Crystal record: Gd2GeAs2 (Ibam)

The starting structure is that of K2GeAs2 (Ibam), with K replaced by Gd.

Method
VASP relaxed the atoms and the lattice in PBE+U, with PBE PAW potentials (Ge_d, As, Gd), a 520 eV cutoff, Gaussian smearing of 0.1 eV, U = 6 eV on Gd f and 6×6×6 k-points along the computed cell's own vectors. The spins are collinear and spin–orbit coupling is left out, so no moment has an orbital part. An atom's moment is the part within a sphere round it, so the atoms' moments needn't add up to the cell's. In a test, a search of spin orders like the one below ended with antiparallel spins for three in four known antiferromagnets, and with parallel ones for seven in eight ferromagnets.

Computing times, on virtual CPUs of a shared server
Method | k-points | Work | Runs | Total CPU time
PBE+U (VASP) | 6×6×6 | 1 cell of 10 atoms, relaxed | 7 | 53 h
A total includes any relaxation, mostly from another method's geometry, and further runs for band edges, spin states, other properties or references, whose cells and meshes can differ.

A machine-learned potential finds that the relaxed structure, once disturbed, distorts and gains about 109 meV per atom or more. The atoms moved far, or the cell changed much in shape, as it relaxed. So its bonds may not be those of the starting structure. The PBE+U formation energy is against the pure elements, each relaxed by the same method, and has no fitted corrections. In a test on known compounds, such values lay typically 0.05 eV per atom from measured enthalpies, and over 0.18 in one case of ten. It doesn't show whether the crystal is stable against other compounds.

Results
Net spin moment of the 10-atom cell: PBE+U gives 28.90 μB
Formation energy: PBE+U gives −0.835 eV/atom
Volume: PBE+U gives 26.57 Å³ per atom

In PBE+U the state given has parallel spins, and no gap or one of under 0.1 eV. Its spins started with sizes of 7 μB on Gd. The crystal was first relaxed from a start with parallel spins, and two other patterns of signs were then tried at that geometry. The first state is the one given. The nearest other had antiparallel spins that cancel, and lay within 1 meV per atom of Gd of it, above or below. So small a difference leaves the true order open. The relaxation kept the symmetry of the atoms and their starting spins. Any distortions of under 0.02 Å were then averaged out.

Structure
The crystal is orthorhombic (Ibam). Its 10-atom cell in JSON:
{"lattice_angstrom": [[-2.9526, 7.8298, 2.8735], [2.9526, -7.8298, 2.8735], [2.9526, 7.8298, -2.8735]], "species": ["Ge", "Ge", "As", "As", "As", "As", "Gd", "Gd", "Gd", "Gd"], "fractional": [[0.25, 0.75, 0.5], [0.75, 0.25, 0.5], [0.8493, 0.7529, 0.6023], [0.1507, 0.2471, 0.3977], [0.6507, 0.2529, 0.9036], [0.3493, 0.7471, 0.0964], [0.661, 0.7457, 0.4067], [0.339, 0.2543, 0.5933], [0.839, 0.2457, 0.0847], [0.161, 0.7543, 0.9153]]}

Spin moments in μB, in the same order of atoms:
PBE+U: 0.06 0.06 −0.05 −0.05 −0.05 −0.05 6.91 6.91 6.91 6.91